Relaxed structures: InBi

The outermost plane of Bi on both faces of a (100) film of InBi was replaced by P, As or Sb. The film has 10 atoms in its cell. They relaxed, at the in-plane lattice that an earlier step gave it.

A (100) film of InBi, about 12 Å thick, relaxed in PBE (VASP):
10
Lattice="4.9611 0 0 0 5.0869 0 0 0 22.9485" pbc="T T F"
In 2.481 5.069 6.501
Bi 0 2.997 6.746
Bi 2.481 2.255 8.809
In 0 5.072 9.146
In 2.481 0.007 11.474
Bi 0 2.815 11.474
In 0 5.072 13.803
Bi 2.481 2.255 14.14
Bi 0 2.997 16.203
In 2.481 5.069 16.447

A (100) film of InBi, about 12 Å thick, with P for the outermost Bi, relaxed in PBE (VASP):
10
Lattice="4.9611 0 0 0 5.0869 0 0 0 22.9493" pbc="T T F"
In 2.481 4.562 6.79
P 0 3.492 6.987
Bi 2.481 1.939 8.884
In 0 0.073 9.032
In 2.481 0.071 11.475
Bi 0 3.233 11.475
In 0 0.073 13.917
Bi 2.481 1.939 14.066
P 0 3.492 15.962
In 2.481 4.562 16.159

A (100) film of InBi, about 12 Å thick, with As for the outermost Bi, relaxed in PBE (VASP):
10
Lattice="4.9611 0 0 0 5.0869 0 0 0 22.9493" pbc="T T F"
In 2.481 4.674 6.753
As 0 3.399 6.916
Bi 2.481 1.961 8.886
In 0 0.058 9.05
In 2.481 0.055 11.475
Bi 0 3.196 11.475
In 0 0.058 13.899
Bi 2.481 1.961 14.063
As 0 3.399 16.034
In 2.481 4.674 16.197

A (100) film of InBi, about 12 Å thick, with Sb for the outermost Bi, relaxed in PBE (VASP):
10
Lattice="4.9611 0 0 0 5.0869 0 0 0 22.9493" pbc="T T F"
Sb 0 3.264 6.713
In 2.481 4.878 6.66
Bi 2.481 2 8.903
In 0 0.029 9.071
In 2.481 0.007 11.475
Bi 0 3.086 11.475
In 0 0.029 13.878
Bi 2.481 2 14.046
Sb 0 3.264 16.236
In 2.481 4.878 16.29
